VMoNi14 (Imm2)

VMoNi14 was derived from VNi7 (P-6m2) by replacing 50% of the V by Mo in an ordered pattern.

r2SCAN: meta-GGA DFT, gave the structure
HSE06: hybrid DFT, relaxed for itself
PBEsol: plane-wave DFT, relaxed for itself

Computing times, on virtual CPUs of a shared AMD EPYC server
Method | k-points | One run
r2SCAN | 7×7×7 | 3.2 min on 2 CPUs
PBEsol | 7×7×7 | 3.7 min on 1 CPU
r2SCAN+rVV10 | 7×7×7 | 93 s on 2 CPUs
HSE06 | 7×7×7 | 2.9 min on 16 CPUs
HSE03 | 7×7×7 | 2.5 min on 16 CPUs
One run is the wall time to compute the 16-atom cell from scratch, at fixed geometry with those k-points, plus any analysis of its bands, orbitals and charges, which differs between methods.

The properties listed below are for a state with no moment on Ni. HSE06 tends to make a metal's bands too wide and its moments too large, so a GGA is often nearer to measurement. The density of states is a broadened average over interpolated bands, and can be 20% or more from the value at the Fermi level itself.

The crystal is orthorhombic (Imm2). Its primitive cell in fractional coordinates:
a, b, c = 4.978, 6.406, 6.406 Å; α, β, γ = 101.98°, 112.87°, 67.13°
Mo 0 0 0
V 0.0001 0.4999 0.5001
Ni 0.6667 0.5835 0.9169
Ni 0.6667 0.0831 0.4165
Ni 0.9969 0.2521 0.7479
Ni 0.9982 0.7491 0.2509
Ni 0.4988 0.2521 0.7479
Ni 0.5036 0.7491 0.2509
Ni 0.5019 0.4981 0.5019
Ni 0.5002 0.9998 0.0002
Ni 0.6628 0.3367 0.1682
Ni 0.6628 0.8318 0.6633
Ni 0.1687 0.3367 0.1682
Ni 0.1687 0.8318 0.6633
Ni 0.1688 0.5795 0.917
Ni 0.1688 0.083 0.4205

At 0 K, the machine-learned potential SevenNet-l3i5 finds no imaginary vibration in a supercell of 32 atoms.

Property | r2SCAN | HSE06 | PBEsol
Formation energy (eV/atom) | 0.009 | 0.169 | −0.061
Volume per atom (Å³) | 10.82 | 10.78 | 10.73
Density of states within 0.4 eV of E_F (states/eV per atom) | 1.45 | 0.64 | 1.51

It has no band gap in r2SCAN, and the states at the Fermi level are mainly Ni d. It has none in HSE06 or HSE03 either.